Pb6CdS7 (I4/mmm)

This crystal was built from Pb6CdTe7 (I4/mmm; itself made from PbTe by substitution) by replacing Te by S.

Structure relaxed by r2SCAN in the program VASP. Also run on that structure: G0W0@r2SCAN (VASP). Relaxed separately: PBEsol (Quantum ESPRESSO) and the machine-learned potential PET-OMat-S.

Computing times, on virtual CPUs of a shared Intel Xeon server
Method | k-points | One run
r2SCAN (VASP) | 7×7×7 | not given
PBEsol (Quantum ESPRESSO) | 7×7×7 | 3.8 min on 16 CPUs
HSE06 (VASP) | 4×4×4 | not given
G0W0@r2SCAN (VASP) | 2×2×2 | not given
PET-OMat-S | n/a | under 1 s on 1 CPU
One run is the wall time to compute the 14-atom cell from scratch, at fixed geometry with those k-points, plus any analysis of its bands, orbitals and charges, which differs between methods.

The G0W0@r2SCAN gap is rough, as its basis and k-mesh aren't fully converged. Spin-orbit coupling is left out of the properties listed below, though the crystal holds Pb. The formation energy's elemental references include the S8 molecule.

Tetragonal, I4/mmm (No. 139), with a = 4.201 Å, c = 41.283 Å
Cd 2b (0, 0, 1/2)
S 4e (0, 0, 0.4366), 2a (0, 0, 0), 4e (0, 0, 0.1435), 4e (0, 0, 0.2890)
Pb 4e (0, 0, 0.0669), 4e (0, 0, 0.3583), 4e (0, 0, 0.2126)

Cd has 6 S at 2.62 to 2.97 Å; Pb has 6 S at 2.76 to 3.24 Å.

Property | r2SCAN | G0W0@r2SCAN | PBEsol | PET-OMat-S
Band gap (eV) | 1.00 | 1.15 | 0.44 | n/a
Formation energy (eV/atom) | −0.668 | n/a | −0.547 | −0.533
Volume per atom (Å³) | 26.03 | n/a | 24.93 | 26.41
Bulk modulus (GPa) | n/a | n/a | n/a | 42
Harmonic-mean electron mass (m_e) | 0.265 | n/a | 0.262 | n/a
Harmonic-mean hole mass (m_e) | 0.25 | n/a | 0.18 | n/a

In r2SCAN the valence edge is mainly S p and Pb s; the conduction edge is mainly Pb p and S s.

At 0 K, PET-OMat-S finds it unstable, with imaginary vibration at the zone centre (down to 73i cm⁻¹).